Crystal record: InPO4 (I-4)

This crystal was derived from GaPO4 (I-4) by replacing Ga by In.

How was it computed?
We optimised the atoms and lattice with plane-wave PBEsol in Quantum ESPRESSO, keeping the symmetry. For comparison we relaxed it with the hybrid HSE06 (VASP) and the machine-learned potential SevenNet-0.

Computing times, on virtual CPUs of a shared Intel Xeon server
Method | k-points | One run
PBEsol (Quantum ESPRESSO) | 7×7×7 | 2.7 min on 2 CPUs
r2SCAN (VASP) | 7×7×7 | not given
B1WC (VASP) | 3×3×3 | not given
HSE06 (VASP) | 3×3×3 | not given
SevenNet-0 | n/a | under 1 s on 1 CPU
One run is the wall time to compute the 6-atom cell from scratch, at fixed geometry with those k-points, plus any analysis of its bands, orbitals and charges, which differs between methods. Semilocal runs correct the energies, forces and stresses of B1WC (VASP) and HSE06 (VASP) for a coarse k-mesh, and a single run's time leaves them out.

The formation energy's elemental references include orthorhombic P. The HSE06 k-mesh is coarse, which can put its gap about 0.05 eV off.

Where are the atoms?
data_InPO4
_symmetry_space_group_name_H-M 'I-4'
_symmetry_Int_Tables_number 82
_cell_length_a 5.199
_cell_length_b 5.199
_cell_length_c 7.635
_cell_angle_alpha 90
_cell_angle_beta 90
_cell_angle_gamma 90
loop_
_atom_site_label
_atom_site_fract_x
_atom_site_fract_y
_atom_site_fract_z
O1 0.3538 0.2003 0.3621
P1 0.5 0 0.25
In1 0 0 0

What does the calculation predict?
Property | Method and value
Band gap (eV) | PBEsol gives 3.48, HSE06 gives 5.37
Formation energy (eV/atom) | PBEsol gives −2.020, HSE06 gives −2.124, SevenNet-0 gives −2.005
Volume per atom (Å³) | PBEsol gives 17.20, HSE06 gives 18.09, SevenNet-0 gives 18.92
Bulk modulus (GPa) | PBEsol gives 18, SevenNet-0 gives 18
Harmonic-mean electron mass (m_e) | PBEsol gives 0.611, HSE06 gives 0.603
Shear modulus (GPa) | PBEsol gives 9, SevenNet-0 gives 11

In PBEsol the gap is indirect; the valence edge is mainly O p. Local-orbital WC in the program SIESTA disagrees on the harmonic-mean electron mass, giving 0.840 m_e.

What has been measured?
A sample of this composition has been made, with a cell that fits Cmcm (quoted by Aviles-Coronado et al., 2026).

What is known of its stability?
At 0 K, PBEsol finds no imaginary vibration at the zone centre.